Relaxed structures: SrMoO4

In SrMoO4, a fraction x of the Sr atoms was replaced by Pb. Every composition used one cell of 12 atoms with 2 of these sites, and the atoms and the lattice relaxed.

SrPbMo2O8 (I-4), relaxed in LDA (ABINIT):
{"group": "I-4", "cell": {"a": 5.346, "c": 11.669}, "sites": [["Mo", "2b", 0, 0, 0.5], ["Mo", "2d", 0, 0.5, 0.75], ["O", "8g", 0.1441, 0.2343, 0.4156], ["O", "8g", 0.149, 0.7332, 0.8332], ["Pb", "2a", 0, 0, 0], ["Sr", "2c", 0, 0.5, 0.25]]}
